Orthorhombic PdIrGeSi from first principles

This crystal was derived from PdNiGeSi (Pmn21; itself made from NiGe by substitution) by replacing Ni by Ir.

How was it computed?
The geometry is from PBE (VASP, 500 eV cutoff) under symmetry constraints. Values from the machine-learned potential PET-OMat-S follow a separate relaxation.

Computing times, on virtual CPUs of a shared server
Method | k-points | One run
PBE (VASP) | 10×6×6 | 2.7 min on 2 CPUs
r2SCAN (VASP) | 10×6×6 | 6.8 min on 4 CPUs
PET-OMat-S | n/a | under 1 s on 1 CPU
One run is the wall time to compute the 8-atom cell from scratch, at fixed geometry with those k-points, plus any analysis of its bands, orbitals and charges, which differs between methods.

The density of states is a broadened average over interpolated bands, and can be 20% or more from the value at the Fermi level itself.

Where are the atoms?
The crystal is orthorhombic (Pmn21). Its primitive cell in POSCAR format:
PdIrGeSi
1.0
3.5896 0 0
0 5.5848 0
0 0 6.1733
Si Ir Ge Pd
2 2 2 2
Direct
0 0.4326 0.0845
0.5 0.5674 0.5845
0.5 0.2607 0.3002
0 0.7393 0.8002
0.5 0.0601 0.9201
0 0.9399 0.4201
0 0.2567 0.6951
0.5 0.7433 0.1951

What is known of its stability?
At 0 K, PET-OMat-S finds no imaginary vibration in a supercell of 64 atoms.

What does the calculation predict?
Method | Formation energy (eV/atom) | Volume per atom (Å³) | Bulk modulus (GPa) | Density of states at E_F (states/eV per atom)
PBE | −0.524 | 15.47 | n/a | 0.21
PET-OMat-S | −0.522 | 15.53 | 168 | n/a

It has no band gap in PBE, and the states at the Fermi level are mainly Ir d and Pd d.